Relaxed structures from a DFT study of Sn on Ge's site in GeSe2 (I-42d)

They can include metastable forms and reference structures, such as a clean host or a free molecule. Learned potentials proposed many of the starting structures, and made any amorphous part.

A periodic cell (Ge15Se32Sn), relaxed in r2SCAN+rVV10:
48
Lattice="-11.5864 0 0 0 -11.5864 0 -5.7932 -5.7932 9.6418" pbc="T T T"
Ge -5.794 -11.588 0.01
Ge -5.794 -5.791 0.001
Se -4.356 -10.145 1.221
Se -7.231 -7.249 1.198
Se -1.428 -7.245 1.203
Se -10.164 -4.342 1.206
Se -4.352 -4.342 1.202
Se -7.233 -1.454 1.212
Se -10.033 -10.031 1.282
Se -1.542 -1.541 1.271
Ge -5.787 -8.681 2.417
Ge -11.548 -8.642 2.437
Ge -11.627 -2.938 2.437
Ge -5.8 -2.909 2.417
Se -10.165 -13.048 3.58
Se -13.002 -10.115 3.591
Se -4.326 -7.241 3.605
Se -7.257 -4.342 3.614
Se -4.373 -13.065 3.656
Se -7.221 -10.108 3.651
Se -10.118 -7.203 3.661
Se -13.053 -4.382 3.657
Ge -8.688 -8.674 4.843
Ge -2.885 -8.698 4.798
Ge -14.489 -2.914 4.841
Ge -8.708 -2.884 4.795
Se -13.034 -13.054 6.03
Se -7.266 -13.006 5.979
Se -4.325 -10.162 5.984
Se -10.143 -10.12 6.033
Se -12.992 -7.271 5.975
Se -7.264 -7.212 6.048
Se -4.32 -4.385 6.045
Se -10.176 -4.319 5.981
Ge -14.476 -11.593 7.215
Ge -8.7 -11.582 7.216
Ge -14.43 -5.84 7.199
Ge -8.736 -5.751 7.199
Se -7.342 -15.818 8.342
Se -13.033 -15.957 8.429
Se -15.929 -13.02 8.426
Se -10.132 -13.021 8.441
Se -13.039 -10.153 8.431
Se -7.243 -10.15 8.418
Se -15.817 -7.338 8.378
Se -10.125 -7.216 8.443
Sn -5.791 -17.363 9.632
Ge -5.796 -11.585 9.63

A periodic cell (Ge15Se32Sn, charge +2), relaxed in r2SCAN+rVV10:
48
Lattice="-11.5864 0 0 0 -11.5864 0 -5.7932 -5.7932 9.6418" pbc="T T T"
Ge -5.804 -5.78 0.119
Ge -11.491 -5.722 0.187
Se -10.79 -10.789 1.107
Se -4.324 -10.105 1.17
Se -1.444 -7.214 1.25
Se -7.195 -1.417 1.204
Se -7.242 -7.266 1.279
Se -4.372 -4.337 1.329
Se -10.027 -4.205 1.293
Se -0.943 -0.858 1.288
Ge -11.768 -8.912 2.357
Ge -5.774 -8.725 2.444
Ge -5.758 -2.806 2.478
Ge -11.395 -2.716 2.527
Se -10.076 -7.561 3.319
Se -13.041 -4.111 3.446
Se -4.304 -12.906 3.613
Se -7.119 -10.309 3.636
Se -10.016 -12.833 3.744
Se -4.379 -7.263 3.682
Se -7.226 -4.186 3.732
Se -13.138 -10.199 3.756
Ge -8.714 -8.946 4.679
Ge -14.467 -14.364 4.82
Ge -8.659 -14.335 4.936
Ge -14.504 -8.654 4.91
Se -7.5 -7.102 5.729
Se -12.928 -7.116 5.807
Se -10.324 -4.162 5.871
Se -4.281 -4.304 5.989
Se -13.017 -13.018 6.117
Se -4.334 -10.163 6.099
Se -10.158 -10.106 6.121
Se -7.228 -12.986 6.271
Ge -14.338 -5.734 7.108
Ge -8.982 -5.627 7.058
Ge -14.45 -11.559 7.32
Ge -8.701 -11.479 7.366
Se -7.149 -16.196 8.096
Sn -6.34 -7.108 8.222
Se -10.167 -7.196 8.368
Se -13.058 -15.88 8.484
Se -12.992 -10.129 8.508
Se -15.43 -7.384 8.458
Se -15.931 -12.962 8.558
Se -10.065 -12.952 8.578
Se -7.288 -10.009 8.758
Ge -11.58 -17.332 9.632

A periodic cell (Ge15Se32Sn, charge -2), relaxed in r2SCAN+rVV10:
48
Lattice="-11.5864 0 0 0 -11.5864 0 -5.7932 -5.7932 9.6418" pbc="T T T"
Ge -5.787 -5.763 0.27
Sn -11.604 -11.542 0.534
Se -9.697 -9.642 1.113
Se -7.464 -7.475 1.069
Se -4.1 -4.069 1.104
Se -1.888 -1.914 1.116
Se -1.328 -7.227 1.209
Se -10.248 -4.343 1.236
Se -7.166 -1.454 1.245
Se -4.42 -10.15 1.26
Ge -5.937 -8.699 2.394
Ge -11.309 -8.544 2.385
Ge -11.852 -3.004 2.402
Ge -5.639 -2.859 2.411
Se -10.252 -13.093 3.425
Se -12.874 -10.09 3.37
Se -4.347 -7.244 3.444
Se -7.195 -4.347 3.454
Se -7.187 -10.112 3.83
Se -4.397 -13.048 3.859
Se -10.126 -7.126 3.862
Se -13.03 -4.444 3.871
Ge -2.82 -8.686 4.611
Ge -8.718 -2.908 4.636
Ge -14.499 -14.532 4.97
Ge -8.665 -8.638 4.958
Se -7.346 -12.987 5.841
Se -4.222 -10.129 5.862
Se -13.072 -7.256 5.922
Se -10.092 -4.328 5.951
Se -12.996 -13.058 6.081
Se -10.17 -10.083 6.095
Se -7.193 -7.209 6.147
Se -4.386 -4.361 6.17
Ge -8.786 -11.666 7.212
Ge -14.376 -11.482 7.205
Ge -14.561 -5.934 7.273
Ge -8.607 -5.647 7.264
Se -13.015 -16.043 8.332
Se -15.901 -12.933 8.298
Se -7.223 -10.222 8.268
Se -10.101 -7.15 8.363
Se -7.256 -15.816 8.492
Se -10.152 -13.019 8.539
Se -12.998 -10.115 8.506
Se -15.886 -7.301 8.578
Ge -5.781 -11.572 9.565
Ge -11.577 -5.802 9.631

A periodic cell (Ge15Se32Sn, charge -1, atomic moments summing to 0.6 μB), relaxed in r2SCAN+rVV10:
48
Lattice="-11.5864 0 0 0 -11.5864 0 -5.7932 -5.7932 9.6418" pbc="T T T"
Ge -5.785 -11.587 0.017
Ge -5.777 -5.779 0.044
Sn -11.585 -11.557 0.321
Se -7.281 -7.308 1.143
Se -9.835 -9.722 1.161
Se -1.373 -7.208 1.222
Se -10.204 -4.362 1.234
Se -4.286 -4.25 1.16
Se -1.749 -1.817 1.174
Se -7.205 -1.441 1.246
Se -4.375 -10.15 1.256
Ge -5.823 -8.67 2.419
Ge -11.41 -8.559 2.422
Ge -11.752 -2.992 2.423
Ge -5.756 -2.9 2.43
Se -10.226 -13.073 3.496
Se -12.907 -10.099 3.48
Se -4.292 -7.23 3.53
Se -7.261 -4.356 3.551
Se -7.192 -10.08 3.743
Se -4.394 -13.083 3.762
Se -10.121 -7.123 3.795
Se -13.04 -4.437 3.791
Ge -14.405 -8.694 4.701
Ge -8.728 -2.885 4.724
Ge -14.499 -14.536 4.913
Ge -8.668 -8.625 4.902
Se -7.295 -12.984 5.884
Se -4.265 -10.128 5.908
Se -13.02 -13.057 6.045
Se -10.144 -10.093 6.049
Se -13.015 -7.266 5.963
Se -10.138 -4.304 5.998
Se -7.228 -7.198 6.125
Se -4.347 -4.383 6.135
Ge -8.724 -11.612 7.19
Ge -14.435 -11.539 7.191
Ge -14.491 -5.902 7.26
Ge -8.662 -5.677 7.259
Se -15.918 -12.976 8.345
Se -7.228 -10.18 8.335
Se -13.023 -15.997 8.4
Se -7.276 -15.811 8.439
Se -13.022 -10.124 8.447
Se -10.114 -7.174 8.409
Se -10.122 -13.031 8.459
Se -15.86 -7.321 8.496
Ge -5.785 -11.576 9.592

A periodic cell (Ge15Se32Sn, charge +1, atomic moments summing to 0.7 μB), relaxed in r2SCAN+rVV10:
48
Lattice="-11.5864 0 0 0 -11.5864 0 -5.7932 -5.7932 9.6418" pbc="T T T"
Ge -11.585 -5.802 0.024
Ge -5.765 -11.578 0.133
Ge -5.808 -5.81 0.164
Se -0.913 -0.81 1.01
Se -10.717 -10.774 1.062
Se -1.457 -7.303 1.185
Se -10.146 -4.286 1.165
Se -4.334 -10.128 1.345
Se -7.259 -7.277 1.337
Se -4.361 -4.335 1.331
Se -7.232 -1.391 1.358
Ge -11.482 -2.673 2.298
Ge -11.722 -8.9 2.352
Ge -5.783 -2.855 2.53
Ge -5.819 -8.73 2.551
Se -10.059 -7.53 3.331
Se -13.084 -4.068 3.339
Se -10.008 -12.96 3.603
Se -13.132 -10.219 3.689
Se -7.188 -4.319 3.749
Se -4.392 -12.949 3.751
Se -7.181 -10.228 3.805
Se -4.39 -7.269 3.754
Ge -14.395 -14.325 4.811
Ge -8.761 -8.834 4.846
Ge -14.443 -8.674 4.904
Ge -8.76 -2.924 4.858
Se -12.76 -7.211 5.728
Se -10.413 -4.359 5.746
Se -7.481 -7.051 5.957
Se -4.074 -4.489 5.953
Se -7.364 -13.068 6.121
Se -12.946 -13.035 6.138
Se -4.271 -10.147 6.133
Se -10.231 -10.127 6.157
Ge -14.054 -5.845 7.139
Ge -9.078 -5.695 7.168
Ge -14.43 -11.598 7.328
Ge -8.77 -11.59 7.331
Sn -5.777 -5.77 7.969
Se -15.304 -7.349 8.435
Se -12.887 -15.892 8.493
Se -7.835 -15.796 8.504
Se -15.919 -13.052 8.486
Se -7.251 -10.153 8.476
Se -10.23 -7.269 8.501
Se -10.161 -13.029 8.576
Se -13.007 -10.167 8.556

A periodic cell (Ge15Se32Sn, charge -1, atomic moments summing to 0.6 μB), relaxed in r2SCAN+rVV10:
48
Lattice="-11.5864 0 0 0 -11.5864 0 -5.7932 -5.7932 9.6418" pbc="T T T"
Ge -5.802 -11.615 0.058
Se -7.193 -7.231 1.13
Se -4.367 -4.339 1.108
Se -4.345 -10.153 1.232
Se -10.071 -10.044 1.166
Se -1.44 -7.254 1.197
Se -10.163 -4.354 1.218
Se -1.529 -1.529 1.224
Se -7.261 -1.458 1.256
Ge -11.573 -8.698 2.394
Ge -5.758 -8.643 2.393
Ge -5.847 -2.983 2.407
Ge -11.594 -2.888 2.423
Se -10.141 -13.064 3.604
Se -4.383 -13.119 3.594
Se -13.004 -10.144 3.593
Se -7.214 -10.09 3.575
Se -10.107 -7.246 3.553
Se -4.318 -7.232 3.616
Se -13.067 -4.357 3.568
Se -7.27 -4.366 3.647
Ge -14.443 -8.691 4.844
Ge -8.692 -8.684 4.789
Ge -2.91 -2.93 4.804
Ge -8.72 -14.501 4.963
Se -7.132 -12.795 5.864
Se -4.386 -10.245 5.9
Se -12.906 -7.142 5.9
Se -10.391 -4.55 5.877
Se -13.066 -13.077 6.018
Se -10.12 -10.108 6.019
Se -7.326 -7.229 6.044
Se -4.303 -4.388 6.043
Ge -14.528 -11.608 7.18
Ge -8.622 -11.554 7.168
Ge -14.379 -5.822 7.183
Ge -8.87 -5.787 7.154
Se -7.392 -15.84 8.207
Se -10.097 -13.035 8.322
Se -13.039 -10.162 8.343
Se -15.808 -7.356 8.272
Se -13.062 -15.966 8.524
Se -15.926 -13.026 8.462
Se -7.269 -10.123 8.487
Se -10.121 -7.257 8.534
Ge -11.557 -11.6 9.532
Sn -5.819 -5.79 9.505
Ge -5.806 -11.581 9.639

A periodic cell (Ge15Se32Sn, charge -2), relaxed in r2SCAN+rVV10:
48
Lattice="-11.5864 0 0 0 -11.5864 0 -5.7932 -5.7932 9.6418" pbc="T T T"
Sn -11.569 -11.581 0.079
Ge -5.791 -5.858 0.101
Se -10.238 -4.36 1.031
Se -4.42 -10.167 1.13
Se -1.313 -7.275 1.137
Se -7.131 -1.481 1.086
Se -4.302 -4.396 1.24
Se -9.954 -10.072 1.342
Se -7.27 -7.265 1.303
Se -1.584 -1.559 1.297
Ge -11.719 -3.07 2.396
Ge -5.703 -2.867 2.4
Ge -5.889 -8.815 2.471
Ge -11.397 -8.573 2.467
Se -10.184 -13.167 3.433
Se -12.948 -10.083 3.477
Se -4.287 -7.36 3.473
Se -7.26 -4.308 3.462
Se -4.349 -13.085 3.727
Se -13.08 -4.435 3.719
Se -7.24 -10.127 3.826
Se -10.048 -7.207 3.773
Ge -2.849 -8.742 4.742
Ge -8.708 -2.915 4.716
Ge -14.464 -14.516 5.083
Ge -8.688 -8.682 5.278
Se -12.765 -12.798 5.877
Se -10.485 -10.548 5.873
Se -6.919 -6.857 5.938
Se -4.54 -4.643 5.927
Se -7.354 -13.058 5.989
Se -4.239 -10.188 5.986
Se -13.042 -7.313 5.994
Se -10.093 -4.341 5.977
Ge -8.921 -11.696 7.173
Ge -14.302 -11.581 7.174
Ge -14.57 -5.912 7.166
Ge -8.511 -5.675 7.155
Se -15.86 -13.068 8.221
Se -7.316 -10.233 8.227
Se -10.007 -7.221 8.229
Se -13.044 -16.008 8.263
Se -7.379 -15.762 8.581
Se -10.11 -13.142 8.64
Se -13.069 -10.174 8.623
Se -15.768 -7.395 8.552
Ge -5.789 -11.641 9.421
Ge -11.528 -5.833 9.467

A periodic cell (Ge15Se32Sn, charge -2), relaxed in r2SCAN+rVV10:
48
Lattice="-11.5864 0 0 0 -11.5864 0 -5.7932 -5.7932 9.6418" pbc="T T T"
Se -4.384 -10.199 1.041
Se -7.233 -7.174 1.033
Se -10.181 -4.434 0.974
Se -1.536 -1.481 1.076
Se -1.497 -7.187 1.394
Se -4.34 -4.341 1.391
Se -7.315 -1.409 1.407
Se -10.01 -10.014 1.46
Ge -5.793 -8.663 2.237
Ge -11.638 -2.965 2.204
Ge -11.562 -8.607 2.534
Ge -5.827 -2.885 2.52
Se -10.215 -13.142 3.46
Se -4.339 -7.306 3.518
Se -13.087 -4.305 3.496
Se -13.008 -10.146 3.628
Se -7.216 -10.008 3.553
Se -4.4 -13.011 3.728
Se -10.143 -7.128 3.726
Se -7.274 -4.36 3.69
Ge -14.393 -14.393 4.836
Ge -2.977 -8.784 4.806
Ge -8.84 -2.959 4.809
Ge -8.601 -8.541 4.858
Se -7.385 -12.965 5.83
Se -10.099 -10.072 5.894
Se -13.059 -7.282 5.872
Se -4.245 -4.391 5.882
Se -13.054 -13.004 6.14
Se -4.349 -10.189 6.061
Se -10.24 -4.308 6.097
Se -7.293 -7.137 6.179
Ge -8.75 -11.55 7.149
Ge -14.435 -5.83 7.135
Ge -8.786 -5.693 7.541
Ge -14.52 -11.58 7.556
Se -7.022 -15.486 8.193
Se -16.337 -13.321 8.233
Se -12.745 -9.847 8.286
Se -10.488 -7.468 8.311
Se -7.284 -10.21 8.416
Se -15.832 -7.249 8.374
Se -13.075 -16.009 8.453
Se -10.145 -12.925 8.459
Sn -17.339 -17.161 9.593
Ge -5.893 -11.769 9.561
Ge -11.563 -11.383 9.607
Ge -11.68 -5.953 9.632

A periodic cell (Ge31Se64Sn), relaxed in r2SCAN+rVV10:
96
Lattice="0 -11.5864 -9.6418 -11.5864 0 -9.6418 11.5864 0 -9.6418" pbc="T T T"
Se -1.424 -10.104 -25.316
Ge -2.891 -8.689 -24.106
Se -4.33 -10.135 -22.901
Se 1.471 -10.132 -22.902
Se -1.463 -7.24 -22.896
Se -7.236 -10.17 -20.497
Se 4.333 -10.15 -20.483
Se -1.444 -10.147 -20.495
Se -4.35 -7.228 -20.5
Se 1.449 -7.233 -20.496
Se -1.446 -4.361 -20.497
Ge 0.001 -11.584 -19.282
Ge 5.784 -11.583 -19.278
Ge -0.002 -5.802 -19.287
Ge 5.795 -5.792 -19.271
Se -4.347 -10.13 -18.075
Se 1.447 -10.143 -18.077
Se 7.232 -10.14 -18.075
Se -7.237 -7.247 -18.106
Se -1.439 -7.246 -18.081
Se 4.355 -7.236 -18.067
Se -4.347 -4.333 -18.112
Se 1.424 -4.348 -18.075
Se -10.042 -10.032 -17.989
Se -1.532 -1.547 -17.982
Ge -5.79 -8.672 -16.888
Ge 0.004 -8.694 -16.879
Ge 5.797 -8.687 -16.874
Ge 5.79 -2.902 -16.875
Ge -11.552 -8.637 -16.836
Ge -0.037 -2.957 -16.829
Se -7.241 -10.09 -15.667
Se -1.453 -10.113 -15.668
Se 4.341 -10.116 -15.677
Se 1.446 -7.256 -15.666
Se 7.241 -7.252 -15.663
Se -4.338 -7.222 -15.707
Se -7.255 -4.363 -15.709
Se 4.339 -4.333 -15.667
Se -4.353 -1.496 -15.666
Se 1.418 -1.481 -15.673
Se -10.138 -7.197 -15.6
Se -1.457 -4.395 -15.598
Ge -2.921 -8.674 -14.483
Ge 2.896 -8.691 -14.46
Ge -8.662 -2.906 -14.481
Ge 2.893 -2.891 -14.466
Ge -8.678 -8.659 -14.44
Ge -2.908 -2.921 -14.443
Se 1.483 -10.162 -13.253
Se -4.39 -10.127 -13.324
Se -1.487 -7.232 -13.268
Se 4.341 -7.241 -13.267
Se -10.093 -4.347 -13.26
Se 1.469 -4.34 -13.252
Se 7.251 -4.338 -13.259
Se -7.185 -1.451 -13.335
Se -1.466 -1.447 -13.269
Se 4.335 -1.444 -13.266
Se -7.218 -7.247 -13.221
Se -4.366 -4.33 -13.217
Ge -2.953 -11.551 -12.096
Ge 2.899 -5.799 -12.059
Ge 8.685 -5.791 -12.058
Ge -8.631 -0.039 -12.1
Ge -2.893 0.001 -12.054
Ge 2.893 -0.004 -12.053
Ge -8.672 -5.798 -12.041
Ge -2.914 -5.789 -12.046
Se -1.563 -10.045 -10.936
Se 1.439 -7.227 -10.86
Se -1.455 -4.352 -10.855
Se 4.344 -4.358 -10.859
Se -10.034 -1.535 -10.942
Se 1.437 -1.439 -10.856
Se 7.229 -1.421 -10.861
Se -4.339 -7.234 -10.824
Se -7.252 -4.351 -10.817
Se -4.337 -1.437 -10.844
Ge 5.793 -5.791 -9.652
Sn 0 -11.581 -9.644
Ge 0.003 -5.78 -9.649
Ge -5.78 0 -9.634
Se -1.42 -7.229 -8.428
Se -4.349 -4.345 -8.431
Se 1.444 -4.333 -8.449
Se -7.227 -1.437 -8.424
Se -1.441 -1.437 -8.428
Se 4.35 -1.448 -8.431
Ge -0.002 -2.896 -7.237
Ge 5.787 -2.916 -7.248
Se -1.451 -4.329 -6.027
Se -4.346 -1.47 -6.033
Se 1.447 -1.473 -6.022
Ge -2.893 -2.891 -4.817
Se -1.477 -1.418 -3.616

A periodic cell (Ge31Se64Sn, charge -2), relaxed in r2SCAN+rVV10:
96
Lattice="0 -11.5864 -9.6418 -11.5864 0 -9.6418 11.5864 0 -9.6418" pbc="T T T"
Se -1.262 -10.135 -25.5
Ge -2.754 -8.768 -24.224
Ge 2.923 -8.644 -24
Se -4.244 -10.153 -22.992
Se -1.441 -7.257 -22.97
Se 1.448 -10.094 -22.828
Ge 2.882 -11.584 -21.69
Ge 2.921 -5.77 -21.651
Se -1.439 -4.426 -20.654
Se -7.217 -10.196 -20.642
Se 4.332 -10.165 -20.467
Se -1.464 -10.144 -20.457
Se -4.4 -7.227 -20.487
Se 1.461 -7.226 -20.486
Ge -5.825 -11.566 -19.314
Ge -0.048 -5.81 -19.33
Ge 5.794 -5.791 -19.243
Ge -5.792 -5.789 -19.063
Sn 0.002 0 -18.809
Se -9.714 -9.647 -18.205
Se -7.476 -7.48 -18.241
Se -4.106 -4.1 -18.242
Se -1.872 -1.936 -18.2
Se 7.264 -10.155 -18.108
Se -4.448 -10.125 -18.051
Se 1.421 -10.126 -18.065
Se -1.488 -7.262 -18.132
Se 4.368 -7.253 -18.044
Se 1.296 -4.373 -18.037
Ge -5.969 -8.692 -16.904
Ge -0.036 -8.666 -16.89
Ge 5.817 -8.731 -16.885
Ge -11.304 -8.583 -16.885
Ge -0.283 -3.004 -16.882
Ge -5.617 -2.892 -16.905
Se 1.259 -1.449 -15.856
Se -4.449 -7.205 -15.803
Se -7.139 -4.38 -15.807
Se -1.519 -10.074 -15.7
Se 4.339 -10.135 -15.677
Se 1.436 -7.255 -15.682
Se 7.316 -7.323 -15.715
Se 4.27 -4.261 -15.717
Se -7.208 -10.124 -15.484
Se -4.379 -1.459 -15.484
Se -10.139 -7.136 -15.415
Se -1.451 -4.45 -15.415
Ge 2.755 -2.816 -14.584
Ge 2.884 -8.698 -14.463
Ge -3.021 -8.637 -14.54
Ge -8.563 -2.947 -14.542
Ge -2.922 -2.939 -14.358
Se 4.245 -1.43 -13.353
Se 1.457 -10.151 -13.259
Se -4.377 -10.148 -13.343
Se -1.548 -7.26 -13.288
Se 4.339 -7.222 -13.316
Se 7.25 -4.359 -13.313
Se -10.037 -4.323 -13.289
Se 1.441 -4.323 -13.328
Se -7.209 -1.432 -13.347
Se -1.447 -1.489 -13.187
Se -7.197 -7.246 -13.124
Se -4.388 -4.334 -13.121
Ge -2.851 -11.479 -12.071
Ge 8.628 -5.885 -12.105
Ge 2.958 -5.699 -12.107
Ge -8.734 -0.105 -12.073
Ge -2.92 -5.814 -12.009
Ge -2.881 -0.001 -12.047
Se 1.438 -7.158 -11.016
Se 7.215 -1.387 -11.002
Se -1.468 -10.098 -10.839
Se -4.32 -7.249 -10.752
Se -1.461 -4.358 -10.842
Se 4.394 -4.356 -10.843
Se -10.12 -1.488 -10.844
Se -4.336 -1.419 -10.828
Se 1.461 -1.44 -10.818
Se -7.27 -4.333 -10.748
Ge 0.05 -5.775 -9.689
Ge 5.826 -0.016 -9.673
Ge 0 0.001 -9.632
Se 1.488 -4.318 -8.496
Se -7.263 -1.425 -8.462
Se -1.297 -7.211 -8.397
Se -4.367 -4.327 -8.405
Se -1.419 -1.457 -8.421
Se 4.45 -1.457 -8.409
Ge -5.817 -2.852 -7.243
Ge 0.037 -2.92 -7.248
Se 1.517 -1.51 -6.057
Se -1.438 -4.329 -6.042
Se -4.342 -1.447 -6.032
Ge -2.882 -2.884 -4.823
Se -1.456 -1.429 -3.62

A periodic cell (Ge31Se64Sn, charge -1, atomic moments summing to 0.6 μB), relaxed in r2SCAN+rVV10:
96
Lattice="0 -11.5864 -9.6418 -11.5864 0 -9.6418 11.5864 0 -9.6418" pbc="T T T"
Sn -0.007 -11.581 -28.599
Se -1.325 -10.121 -25.441
Ge -2.822 -8.749 -24.197
Se -4.286 -10.159 -22.973
Se -1.451 -7.274 -22.953
Se 1.469 -10.116 -22.902
Ge 2.885 -11.584 -21.708
Ge 2.908 -5.78 -21.654
Se -7.229 -10.17 -20.553
Se -1.452 -10.152 -20.497
Se 4.329 -10.166 -20.474
Se -4.375 -7.252 -20.523
Se 1.449 -7.247 -20.5
Se -1.461 -4.411 -20.55
Ge -5.799 -11.573 -19.298
Ge -0.025 -5.831 -19.302
Ge 5.791 -5.802 -19.256
Se -7.289 -7.293 -18.154
Se -4.311 -4.298 -18.151
Se 7.227 -10.166 -18.08
Se -4.379 -10.128 -18.071
Se 1.426 -10.148 -18.075
Se -9.855 -9.717 -18.136
Se -1.462 -7.286 -18.106
Se -1.737 -1.865 -18.129
Se 4.355 -7.25 -18.05
Se 1.362 -4.408 -18.033
Ge -5.83 -8.668 -16.888
Ge -0.02 -8.704 -16.87
Ge 5.793 -8.719 -16.871
Ge -11.417 -8.568 -16.859
Ge -0.174 -3.018 -16.857
Ge -5.774 -2.93 -16.885
Se 1.322 -1.467 -15.797
Se -1.475 -10.13 -15.666
Se 4.34 -10.146 -15.662
Se 1.439 -7.272 -15.67
Se 7.275 -7.293 -15.697
Se -4.352 -7.217 -15.728
Se -7.255 -4.378 -15.727
Se 4.309 -4.3 -15.703
Se -7.21 -10.092 -15.597
Se -4.395 -1.505 -15.592
Se -10.137 -7.127 -15.48
Se -1.459 -4.46 -15.483
Ge 2.825 -2.84 -14.561
Ge -2.952 -8.685 -14.494
Ge 2.879 -8.716 -14.456
Ge -8.649 -2.913 -14.484
Ge -8.663 -8.637 -14.418
Ge -2.933 -2.954 -14.417
Se -4.376 -10.169 -13.333
Se -1.51 -7.272 -13.254
Se 4.324 -7.233 -13.299
Se 7.26 -4.361 -13.294
Se 1.449 -4.313 -13.319
Se -1.475 -1.471 -13.267
Se -7.221 -1.429 -13.329
Se 4.285 -1.426 -13.337
Se 1.459 -10.153 -13.227
Se -7.216 -7.235 -13.172
Se -4.381 -4.358 -13.173
Se -10.091 -4.323 -13.237
Ge 8.675 -5.85 -12.1
Ge 2.906 -5.744 -12.111
Ge -8.7 -0.071 -12.05
Ge -2.889 -0.01 -12.065
Ge -2.897 -11.525 -12.049
Ge -2.915 -5.816 -12.021
Se -1.514 -10.086 -10.855
Se 1.448 -7.181 -10.928
Se -1.459 -4.345 -10.867
Se 4.362 -4.344 -10.882
Se -10.089 -1.498 -10.851
Se 1.444 -1.445 -10.864
Se 7.219 -1.427 -10.91
Se -4.325 -7.254 -10.774
Se -7.268 -4.344 -10.765
Se -4.336 -1.431 -10.838
Ge 0.019 -5.76 -9.674
Ge -0.001 -0.006 -9.652
Ge 5.791 -0.025 -9.65
Ge 5.788 -5.796 -9.638
Se 1.458 -4.31 -8.475
Se -1.366 -7.179 -8.396
Se -4.358 -4.35 -8.416
Se -1.429 -1.451 -8.434
Se 4.365 -1.464 -8.426
Se -7.231 -1.431 -8.439
Ge -5.791 -2.88 -7.234
Ge 0.014 -2.901 -7.232
Se -1.446 -4.332 -6.033
Se -4.342 -1.452 -6.023
Se 1.461 -1.472 -6.021
Ge -2.88 -2.884 -4.816
Se -1.468 -1.438 -3.59

A periodic cell (Ge15Se32Sn, charge -2), relaxed in r2SCAN+rVV10:
48
Lattice="-11.5864 0 0 0 -11.5864 0 -5.7932 -5.7932 9.6418" pbc="T T T"
Se -4.391 -10.22 1.047
Se -7.21 -7.205 1.046
Se -10.195 -4.445 0.986
Se -1.514 -1.501 1.073
Se -1.478 -7.217 1.383
Se -4.343 -4.371 1.369
Se -7.298 -1.431 1.396
Se -10 -10.043 1.464
Ge -11.635 -2.977 2.227
Ge -5.784 -8.692 2.264
Ge -11.544 -8.627 2.532
Ge -5.82 -2.913 2.505
Se -10.205 -13.141 3.459
Se -4.337 -7.301 3.516
Se -13.068 -4.349 3.5
Se -13.005 -10.153 3.627
Se -7.197 -10.059 3.563
Se -4.378 -13.037 3.694
Se -10.121 -7.153 3.723
Se -7.271 -4.388 3.668
Ge -14.392 -14.434 4.809
Ge -2.973 -8.785 4.794
Ge -8.831 -2.98 4.787
Ge -8.584 -8.575 4.853
Se -7.379 -12.99 5.823
Se -10.083 -10.108 5.891
Se -13.058 -7.294 5.872
Se -4.236 -4.417 5.88
Se -4.329 -10.207 6.049
Se -13.054 -13.031 6.1
Se -10.206 -4.345 6.074
Se -7.297 -7.161 6.172
Ge -14.431 -5.849 7.146
Ge -8.734 -11.58 7.153
Ge -14.512 -11.616 7.515
Ge -8.765 -5.704 7.564
Se -6.973 -15.478 8.191
Se -16.307 -13.338 8.242
Se -12.769 -9.907 8.289
Se -10.481 -7.486 8.307
Se -13.062 -16.014 8.44
Se -10.135 -12.972 8.443
Se -7.267 -10.221 8.404
Se -15.828 -7.269 8.383
Sn -17.333 -17.168 9.588
Ge -5.885 -11.785 9.554
Ge -11.552 -11.429 9.592
Ge -11.674 -5.972 9.614

A periodic cell (Ge15Se32Sn, charge -2), relaxed in r2SCAN+rVV10:
48
Lattice="-11.5864 0 0 0 -11.5864 0 -5.7932 -5.7932 9.6418" pbc="T T T"
Sn -11.588 -11.598 0.113
Ge -5.808 -5.785 0.12
Se -4.454 -10.127 1.11
Se -1.333 -7.233 1.112
Se -10.254 -4.344 1.109
Se -7.157 -1.463 1.163
Se -9.985 -10.029 1.326
Se -7.289 -7.218 1.297
Se -4.325 -4.356 1.299
Se -1.61 -1.527 1.376
Ge -5.897 -8.766 2.449
Ge -11.445 -8.551 2.45
Ge -11.756 -3.054 2.474
Ge -5.707 -2.821 2.482
Se -10.188 -13.145 3.47
Se -12.971 -10.057 3.48
Se -4.301 -7.32 3.456
Se -7.259 -4.291 3.53
Se -4.345 -13.049 3.789
Se -7.245 -10.105 3.8
Se -10.092 -7.176 3.764
Se -13.107 -4.381 3.818
Ge -2.87 -8.702 4.734
Ge -8.723 -2.893 4.76
Ge -8.707 -8.656 5.174
Ge -14.506 -14.479 5.255
Se -12.725 -12.675 5.902
Se -10.427 -10.418 5.905
Se -7.361 -13.027 6.022
Se -4.24 -10.139 5.998
Se -13.081 -7.284 6.013
Se -7.003 -6.915 5.972
Se -4.664 -4.716 5.963
Se -10.121 -4.316 6.019
Ge -8.887 -11.632 7.208
Ge -14.276 -11.505 7.191
Ge -14.651 -5.919 7.183
Ge -8.576 -5.679 7.203
Se -15.843 -13.014 8.215
Se -13.117 -16.008 8.283
Se -7.3 -10.17 8.27
Se -10.067 -7.21 8.288
Se -7.399 -15.782 8.599
Se -10.129 -13.062 8.64
Se -15.793 -7.422 8.603
Se -13.083 -10.084 8.664
Ge -5.769 -11.6 9.44
Ge -11.597 -5.812 9.499
